Computed properties of Pd4Zn2GaSn (P4/mmm)

This crystal was built from Pd4Zn2InSn (P4/mmm) by replacing In by Ga.

How was it computed?
r2SCAN: meta-GGA DFT (our DFT code), gave the structure
HSE06: hybrid DFT (our DFT code), relaxed for itself
PBEsol: plane-wave DFT (our DFT code), relaxed for itself

Computing times, on virtual CPUs of a shared AMD EPYC server
Method | k-points | One run
r2SCAN (our DFT code) | 8×8×6 | 61 s on 1 CPU
r2SCAN (VASP) | 8×8×6 | not given
PBEsol (our DFT code) | 8×8×6 | 44 s on 1 CPU
r2SCAN+SOC (our DFT code) | 8×8×6 | 77 s on 2 CPUs
HSE06 (our DFT code) | 7×7×5 | 49 s on 6 CPUs
One run is the wall time to compute the 8-atom cell from scratch, at fixed geometry with those k-points, plus any analysis of its bands, orbitals and charges, which differs between methods.

The resistivity is only the part that phonons cause in a perfect, ordered crystal, by the Boltzmann equation with harmonic phonons and no thermal expansion. In tests, half of 74 compounds measured 1.1 to 2 times r2SCAN's value, or 1.2 to 2.1 times PBEsol's, in part from their defects. A quarter measured more, carbides often several times as much, and a few about a third less than was computed. The mean over directions is the inverse of the mean conductivity, and is near a polycrystal's value. HSE06 tends to make a metal's bands too wide and its moments too large, so a GGA is often nearer to measurement. The density of states is a broadened average over interpolated bands, and can be 20% or more from the value at the Fermi level itself.

What does the calculation predict?
Property | r2SCAN | HSE06 | PBEsol
Formation energy (eV/atom) | −0.531 | −0.703 | −0.550
Volume per atom (Å³) | 15.07 | 15.17 | 14.83
Resistivity from phonons at 300 K (mean over directions), in μΩ cm | n/a | n/a | 16.7
Bulk modulus (GPa) | n/a | n/a | 158
Density of states at E_F (states/eV per atom) | 0.37 | 0.31 | 0.39
Highest phonon at Γ (cm⁻¹) | n/a | n/a | 205

It has no band gap in r2SCAN. It has none in HSE06 either.

What is known of its stability?
At 0 K, PBEsol finds no imaginary vibration in a supercell of 144 atoms.

Where are the atoms?
The crystal is tetragonal (P4/mmm). Its primitive cell in POSCAR format:
Pd4Zn2GaSn
1.0
4.2876 0 0
0 4.2876 0
0 0 6.5564
Zn Pd Ga Sn
2 4 1 1
Direct
0 0 0
0.5 0.5 0.5
0 0.5 0.2658
0 0.5 0.7342
0.5 0 0.2658
0.5 0 0.7342
0 0 0.5
0.5 0.5 0